Computed properties of In3Al2AsSb4 (R3m)

The starting structure is that of InSb (F-43m), with 1/5 of the Sb replaced by As and 2/5 of the In replaced by Al in one ordered arrangement.

PBEsol: plane-wave DFT (VASP), gave the structure
PET-OMat-S: machine-learned potential, relaxed for itself

Computing times, on virtual CPUs of a shared server
Method | k-points | One run
PBEsol (VASP) | 8×8×8 | 3.7 min on 2 CPUs
r2SCAN (VASP) | 8×8×8 | 21 min on 4 CPUs
PET-OMat-S | n/a | under 1 s on 1 CPU
One run is the wall time to compute the 10-atom cell from scratch, at fixed geometry with those k-points, plus any analysis of its bands, orbitals and charges, which differs between methods.

The density of states is a broadened average over interpolated bands, and can be 20% or more from the value at the Fermi level itself. The orbitals' densities at the program's own Fermi level add up to more than the PBEsol density of states. Two such values in three are over 10% too low, and some by half.

The crystal is trigonal (R3m). Its primitive cell in POSCAR format:
In3Al2AsSb4
1.0
-4.4429 0 0
2.2215 -3.8477 0
2.2215 1.2826 18.196
Al As In Sb
2 1 3 4
Direct
0.2018 0.6009 0.8027
0.8049 0.4025 0.2074
0.4941 0.747 0.2411
0.0023 0.0012 0.0035
0.399 0.1995 0.5984
0.5911 0.7955 0.3866
0.8991 0.9495 0.8486
0.1042 0.5521 0.6562
0.2964 0.1482 0.4446
0.7073 0.3536 0.0609

At 0 K, PET-OMat-S finds no imaginary vibration in a supercell of 40 atoms.

Property | PBEsol | PET-OMat-S
Formation energy (eV/atom) | −0.087 | −0.121
Volume per atom (Å³) | 31.11 | 32.51
Bulk modulus (GPa) | n/a | 42
Density of states at E_F (states/eV per atom) | 0.03 | n/a

It has no band gap in PBEsol, and the states at the Fermi level are mainly Sb p.